Relaxed structures: NiGaSe2

The Ni and Ga atoms of NiGaSe2 were arranged in different patterns on the sites that they share. All patterns used one cell of 16 atoms with 8 of these sites, and the atoms and the lattice relaxed.

NiGaSe2 (Fdd2), relaxed in r2SCAN (VASP):
{"group": "Fdd2", "cell": {"a": 7.797, "b": 7.804, "c": 10.982}, "sites": [["Ga", "8a", 0, 0, 0.7497], ["Ni", "8a", 0, 0, 0.2501], ["Se", "16b", 0.0111, 0.2614, 0.6251]]}

NiGaSe2 (Fdd2), relaxed in PBEsol (VASP):
{"group": "Fdd2", "cell": {"a": 7.753, "b": 7.756, "c": 10.978}, "sites": [["Ga", "8a", 0, 0, 0.7498], ["Ni", "8a", 0, 0, 0.2501], ["Se", "16b", 0.0133, 0.2636, 0.6251]]}

NiGaSe2 (Pmm2), relaxed in r2SCAN (VASP):
{"group": "Pmm2", "cell": {"a": 3.823, "b": 3.843, "c": 5.669}, "sites": [["Ga", "1a", 0, 0, 0.0003], ["Ni", "1d", 0.5, 0.5, 0.5001], ["Se", "1b", 0, 0.5, 0.2701], ["Se", "1c", 0.5, 0, 0.7295]]}

NiGaSe2 (Pmm2), relaxed in PBEsol (VASP):
{"group": "Pmm2", "cell": {"a": 3.809, "b": 3.829, "c": 5.643}, "sites": [["Ga", "1a", 0, 0, 0.0002], ["Ni", "1d", 0.5, 0.5, 0.5005], ["Se", "1b", 0, 0.5, 0.2737], ["Se", "1c", 0.5, 0, 0.7256]]}

NiGaSe2 (Amm2), relaxed in PBEsol (VASP):
{"group": "Amm2", "cell": {"a": 7.754, "b": 7.79, "c": 10.902}, "sites": [["Ga", "4c", 0.2366, 0, 0.5103], ["Ga", "4e", 0.5, 0.2321, 0.7387], ["Ni", "4c", 0.2401, 0, 0.9926], ["Ni", "4d", 0, 0.2414, 0.7587], ["Se", "2a", 0, 0, 0.3638], ["Se", "2a", 0, 0, 0.873], ["Se", "2b", 0.5, 0, 0.3721], ["Se", "2b", 0.5, 0, 0.8907], ["Se", "8f", 0.2302, 0.232, 0.1249]]}

NiGaSe2 (Pmn21), relaxed in r2SCAN (VASP):
{"group": "Pmn2_1", "cell": {"a": 3.86, "b": 7.9, "c": 5.489}, "sites": [["Ga", "2a", 0, 0.1425, 0.9765], ["Ni", "2a", 0, 0.6218, 0.0148], ["Se", "2a", 0, 0.3984, 0.7409], ["Se", "2a", 0, 0.8618, 0.7678]]}

NiGaSe2 (Pmn21), relaxed in PBEsol (VASP):
{"group": "Pmn2_1", "cell": {"a": 3.847, "b": 7.874, "c": 5.455}, "sites": [["Ga", "2a", 0, 0.1434, 0.9747], ["Ni", "2a", 0, 0.6229, 0.0165], ["Se", "2a", 0, 0.4027, 0.7389], ["Se", "2a", 0, 0.8602, 0.7699]]}
